Relaxed structures: Sc3SiTe2

In Sc3SiTe2, one Te atom in 12 (site 2 of 3) was replaced by P, Se or I. All runs used one cell of 36 atoms, in which the atoms and the lattice relaxed.

Sc3SiTe2 (C2/m), relaxed in HSE06:
{"group": "C2/m", "cell": {"a": 6.998, "b": 12.112, "c": 7.094, "beta": 109.2}, "sites": [["Sc", "4i", 0.2143, 0.5, 0.217], ["Sc", "8j", 0.246, 0.3214, 0.7772], ["Si", "4g", 0, 0.3319, 0], ["Te", "2a", 0, 0, 0], ["Te", "2d", 0, 0.5, 0.5], ["Te", "4h", 0, 0.1593, 0.5]]}

P substituting for Te (site 2 of 3) in Sc3SiTe2 (C2/m), 1 in 12, relaxed in r2SCAN:
{"group": "C2/m", "cell": {"a": 13.509, "b": 12.096, "c": 11.478, "beta": 115.33}, "sites": [["P", "2d", 0, 0.5, 0.5], ["Sc", "4i", 0.0217, 0.5, 0.2805], ["Sc", "4i", 0.145, 0, 0.0706], ["Sc", "4i", 0.19, 0, 0.5951], ["Sc", "8j", 0.0077, 0.1791, 0.2398], ["Sc", "8j", 0.1591, 0.3229, 0.0977], ["Sc", "8j", 0.1618, 0.3342, 0.5676], ["Si", "4g", 0, 0.1683, 0], ["Si", "8j", 0.1693, 0.3292, 0.3368], ["Te", "2b", 0, 0.5, 0], ["Te", "4h", 0, 0.1594, 0.5], ["Te", "4i", 0.166, 0, 0.3322], ["Te", "4i", 0.1665, 0, 0.8322], ["Te", "8j", 0.1667, 0.3405, 0.8346]]}

P substituting for Te (site 2 of 3) in Sc3SiTe2 (C2/m), 1 in 12, relaxed in PBEsol:
{"group": "C2/m", "cell": {"a": 13.319, "b": 11.923, "c": 11.317, "beta": 115.31}, "sites": [["P", "2d", 0, 0.5, 0.5], ["Sc", "4i", 0.0225, 0.5, 0.2792], ["Sc", "4i", 0.1456, 0, 0.0714], ["Sc", "4i", 0.1889, 0, 0.5939], ["Sc", "8j", 0.0068, 0.1782, 0.2405], ["Sc", "8j", 0.1603, 0.3236, 0.0977], ["Sc", "8j", 0.1607, 0.3355, 0.5693], ["Si", "4g", 0, 0.1688, 0], ["Si", "8j", 0.1703, 0.3279, 0.3378], ["Te", "2b", 0, 0.5, 0], ["Te", "4h", 0, 0.1585, 0.5], ["Te", "4i", 0.1659, 0, 0.3321], ["Te", "4i", 0.1662, 0, 0.8319], ["Te", "8j", 0.1664, 0.3418, 0.8355]]}

P substituting for Te (site 2 of 3) in Sc3SiTe2 (C2/m), 1 in 12, relaxed in HSE06:
{"group": "C2/m", "cell": {"a": 13.452, "b": 12.046, "c": 11.433, "beta": 115.29}, "sites": [["P", "2d", 0, 0.5, 0.5], ["Sc", "4i", 0.0228, 0.5, 0.2809], ["Sc", "4i", 0.1445, 0, 0.0705], ["Sc", "4i", 0.1904, 0, 0.5951], ["Sc", "8j", 0.0074, 0.1793, 0.2398], ["Sc", "8j", 0.1593, 0.323, 0.0981], ["Sc", "8j", 0.1615, 0.3344, 0.5678], ["Si", "4g", 0, 0.1686, 0], ["Si", "8j", 0.1697, 0.3285, 0.3372], ["Te", "2b", 0, 0.5, 0], ["Te", "4h", 0, 0.1584, 0.5], ["Te", "4i", 0.1657, 0, 0.332], ["Te", "4i", 0.1663, 0, 0.8321], ["Te", "8j", 0.1668, 0.3414, 0.8351]]}

Se substituting for Te (site 2 of 3) in Sc3SiTe2 (C2/m), 1 in 12, relaxed in r2SCAN:
{"group": "C2/m", "cell": {"a": 13.581, "b": 12.122, "c": 11.48, "beta": 115.58}, "sites": [["Sc", "4i", 0.0231, 0.5, 0.2733], ["Sc", "4i", 0.1442, 0, 0.0703], ["Sc", "4i", 0.1897, 0, 0.5953], ["Sc", "8j", 0.0077, 0.1788, 0.2392], ["Sc", "8j", 0.1587, 0.3222, 0.0958], ["Sc", "8j", 0.1702, 0.3258, 0.5701], ["Se", "2d", 0, 0.5, 0.5], ["Si", "4g", 0, 0.1682, 0], ["Si", "8j", 0.1678, 0.3309, 0.335], ["Te", "2b", 0, 0.5, 0], ["Te", "4h", 0, 0.16, 0.5], ["Te", "4i", 0.1667, 0, 0.8327], ["Te", "4i", 0.1668, 0, 0.3328], ["Te", "8j", 0.1664, 0.3405, 0.833]]}

Se substituting for Te (site 2 of 3) in Sc3SiTe2 (C2/m), 1 in 12, relaxed in PBEsol:
{"group": "C2/m", "cell": {"a": 13.381, "b": 11.949, "c": 11.32, "beta": 115.52}, "sites": [["Sc", "4i", 0.0231, 0.5, 0.2724], ["Sc", "4i", 0.1449, 0, 0.071], ["Sc", "4i", 0.1889, 0, 0.5944], ["Sc", "8j", 0.0068, 0.1779, 0.2399], ["Sc", "8j", 0.1598, 0.3231, 0.0954], ["Sc", "8j", 0.1685, 0.3277, 0.5708], ["Se", "2d", 0, 0.5, 0.5], ["Si", "4g", 0, 0.1688, 0], ["Si", "8j", 0.1684, 0.3298, 0.3355], ["Te", "2b", 0, 0.5, 0], ["Te", "4h", 0, 0.1588, 0.5], ["Te", "4i", 0.1665, 0, 0.3326], ["Te", "4i", 0.1665, 0, 0.8325], ["Te", "8j", 0.1663, 0.3417, 0.8336]]}

Se substituting for Te (site 2 of 3) in Sc3SiTe2 (C2/m), 1 in 12, relaxed in HSE06:
{"group": "C2/m", "cell": {"a": 13.528, "b": 12.071, "c": 11.433, "beta": 115.56}, "sites": [["Sc", "4i", 0.0237, 0.5, 0.2733], ["Sc", "4i", 0.1437, 0, 0.0702], ["Sc", "4i", 0.1902, 0, 0.5954], ["Sc", "8j", 0.0075, 0.1788, 0.239], ["Sc", "8j", 0.1589, 0.3222, 0.096], ["Sc", "8j", 0.17, 0.326, 0.57], ["Se", "2d", 0, 0.5, 0.5], ["Si", "4g", 0, 0.1685, 0], ["Si", "8j", 0.1679, 0.3305, 0.3351], ["Te", "2b", 0, 0.5, 0], ["Te", "4h", 0, 0.1591, 0.5], ["Te", "4i", 0.1666, 0, 0.8327], ["Te", "4i", 0.1666, 0, 0.3327], ["Te", "8j", 0.1664, 0.3414, 0.8332]]}

I substituting for Te (site 2 of 3) in Sc3SiTe2 (C2/m), 1 in 12, relaxed in r2SCAN:
{"group": "C2/m", "cell": {"a": 13.706, "b": 12.185, "c": 11.538, "beta": 115.97}, "sites": [["I", "2d", 0, 0.5, 0.5], ["Sc", "4i", 0.021, 0.5, 0.2553], ["Sc", "4i", 0.1436, 0, 0.0701], ["Sc", "4i", 0.1896, 0, 0.596], ["Sc", "8j", 0.0083, 0.179, 0.2385], ["Sc", "8j", 0.1583, 0.3213, 0.0942], ["Sc", "8j", 0.1813, 0.3146, 0.5746], ["Si", "4g", 0, 0.1678, 0], ["Si", "8j", 0.164, 0.3348, 0.3322], ["Te", "2b", 0, 0.5, 0], ["Te", "4h", 0, 0.1615, 0.5], ["Te", "4i", 0.1664, 0, 0.8332], ["Te", "4i", 0.1683, 0, 0.334], ["Te", "8j", 0.1668, 0.3397, 0.8319]]}

I substituting for Te (site 2 of 3) in Sc3SiTe2 (C2/m), 1 in 12, relaxed in PBEsol:
{"group": "C2/m", "cell": {"a": 13.505, "b": 12.009, "c": 11.374, "beta": 115.94}, "sites": [["I", "2d", 0, 0.5, 0.5], ["Sc", "4i", 0.02, 0.5, 0.2552], ["Sc", "4i", 0.1443, 0, 0.071], ["Sc", "4i", 0.1889, 0, 0.5951], ["Sc", "8j", 0.0074, 0.1779, 0.2392], ["Sc", "8j", 0.1592, 0.3225, 0.0932], ["Sc", "8j", 0.1798, 0.3162, 0.5746], ["Si", "4g", 0, 0.1684, 0], ["Si", "8j", 0.164, 0.3343, 0.3319], ["Te", "2b", 0, 0.5, 0], ["Te", "4h", 0, 0.1602, 0.5], ["Te", "4i", 0.1664, 0, 0.8332], ["Te", "4i", 0.1682, 0, 0.3339], ["Te", "8j", 0.1669, 0.3406, 0.8319]]}

I substituting for Te (site 2 of 3) in Sc3SiTe2 (C2/m), 1 in 12, relaxed in HSE06:
{"group": "C2/m", "cell": {"a": 13.66, "b": 12.132, "c": 11.488, "beta": 115.99}, "sites": [["I", "2d", 0, 0.5, 0.5], ["Sc", "4i", 0.0212, 0.5, 0.2554], ["Sc", "4i", 0.1431, 0, 0.0699], ["Sc", "4i", 0.1899, 0, 0.5957], ["Sc", "8j", 0.0084, 0.1791, 0.2386], ["Sc", "8j", 0.1585, 0.3216, 0.0945], ["Sc", "8j", 0.1813, 0.3145, 0.5745], ["Si", "4g", 0, 0.1682, 0], ["Si", "8j", 0.1638, 0.3348, 0.3322], ["Te", "2b", 0, 0.5, 0], ["Te", "4h", 0, 0.1608, 0.5], ["Te", "4i", 0.1663, 0, 0.833], ["Te", "4i", 0.1684, 0, 0.3339], ["Te", "8j", 0.1669, 0.3404, 0.8319]]}
